Crystal record: Ti2Ta2NbWCo2 (P-4m2)

Ti2Ta2NbWCo2 was modelled from TiTaMoCo (F-43m) by replacing Mo by Nb, then making a 1 + 1 superlattice of Nb and W (001) planes.

Structure relaxed by r2SCAN in our DFT code. Relaxed separately: the hybrid HSE06 (our DFT code), PBEsol (our DFT code) and the machine-learned potential PET-OMat-S.

Computing times, on virtual CPUs of a shared AMD EPYC server
Method | k-points | One run
r2SCAN (our DFT code) | 9×9×6 | 93 s on 1 CPU
r2SCAN (VASP) | 9×9×6 | not given
PBEsol (our DFT code) | 9×9×6 | 62 s on 1 CPU
MVS (VASP) | 9×9×6 | not given
r2SCAN+rVV10 (our DFT code) | 9×9×6 | 63 s on 1 CPU
HSE06 (our DFT code) | 9×9×6 | 1.9 min on 8 CPUs
PET-OMat-S | n/a | under 1 s on 1 CPU
One run is the wall time to compute the 8-atom cell from scratch, at fixed geometry with those k-points, plus any analysis of its bands, orbitals and charges, which differs between methods.

The properties listed below are for a state with no moment on Co. HSE06 tends to make a metal's bands too wide and its moments too large, so a GGA is often nearer to measurement. The density of states is a broadened average over interpolated bands, and can be 20% or more from the value at the Fermi level itself.

data_Ti2Ta2NbWCo2
_symmetry_space_group_name_H-M 'P-4m2'
_symmetry_Int_Tables_number 115
_cell_length_a 4.404
_cell_length_b 4.404
_cell_length_c 6.228
_cell_angle_alpha 90
_cell_angle_beta 90
_cell_angle_gamma 90
loop_
_atom_site_label
_atom_site_fract_x
_atom_site_fract_y
_atom_site_fract_z
Ti1 0 0.5 0.2489
Co1 0.5 0.5 0
Co2 0 0 0.5
W1 0 0 0
Nb1 0.5 0.5 0.5
Ta1 0.5 0 0.2484

At 0 K, PBEsol finds no imaginary vibration at the zone centre.

Property | r2SCAN | HSE06 | PBEsol | PET-OMat-S
Formation energy (eV/atom) | −0.046 | 0.052 | −0.119 | −0.098
Volume per atom (Å³) | 15.10 | 15.05 | 14.81 | 15.40
Bulk modulus (GPa) | n/a | n/a | 205 | 182
Density of states within 0.4 eV of E_F (states/eV per atom) | 0.77 | 0.46 | 0.82 | n/a
Shear modulus (GPa) | n/a | n/a | 87 | 67
Debye temperature from elasticity (K) | n/a | n/a | 366 | 325

It has no band gap in r2SCAN. It has none in HSE06 either.